Crystal record: NbV2Mn3Al6 (Imm2)

This crystal was modelled from VMnAl2 (F-43m) by replacing 33.3% of the V by Nb in an ordered pattern.

The geometry is from HSE06 (our DFT code, 420 eV cutoff) under symmetry constraints. Single-point runs followed with RPA@r2SCAN (VASP). Values from r2SCAN (our DFT code) follow a separate relaxation.

Computing times, on virtual CPUs of a shared AMD EPYC server
Method | k-points | One run
HSE06 (our DFT code) | 6×6×6 | 89 s on 4 CPUs
r2SCAN (our DFT code) | 6×6×6 | 94 s on 1 CPU
LAK (VASP) | 6×6×6 | not given
SCAN+rVV10 (VASP) | 6×6×6 | not given
HISS (our DFT code) | 4×4×4 | 81 s on 2 CPUs
RPA@r2SCAN (VASP) | n/a | not given
One run is the wall time to compute the 12-atom cell from scratch, at fixed geometry with those k-points, plus any analysis of its bands, orbitals and charges, which differs between methods. Semilocal runs correct the energies, forces and stresses of HISS (our DFT code) for a coarse k-mesh, and a single run's time leaves them out. The RPA's time for a cell covers about twenty starts of its program, on the primitive cell and several k-meshes, which count as one run.

The properties listed below are for a state with no moment on Mn. The formation energy's elemental references include antiferromagnetic fcc Mn. The RPA's numerical error is about 5 meV per atom in a crystal with a clear gap and 15 in one without, or at times three times that, so it doesn't resolve smaller differences. Its formation energies count from magnetic elements whose own energies can be 0.1 to 0.2 eV per atom off.

The crystal is orthorhombic, Imm2 (No. 44), with a = 4.183 Å, b = 12.533 Å, c = 5.937 Å. Its sites are Al 2a (0, 0, 0.503), 4d (0, 0.3365, 0.498), 2b (1/2, 0, 0.269), 4d (0, 0.1725, 0.741); Nb 2a (0, 0, 0.999); V 4d (0, 0.3316, 0.002); Mn 2b (0, 1/2, 0.238), 4d (0, 0.1705, 0.255).

Band gap (eV): HSE06 gives 0.46, r2SCAN gives 0.39
Formation energy (eV/atom): HSE06 gives 0.153, r2SCAN gives −0.196, RPA@r2SCAN gives −0.256
Volume per atom (Å³): HSE06 gives 12.97, r2SCAN gives 13.16
Harmonic-mean electron mass (m_e): r2SCAN gives 0.548

In HSE06 the gap is indirect. The hybrid HISS in our DFT code disagrees on the harmonic-mean electron mass, giving 0.733 m_e.

At 0 K, HSE06 finds no imaginary vibration at the zone centre. In HSE06 it is unstable against its elements.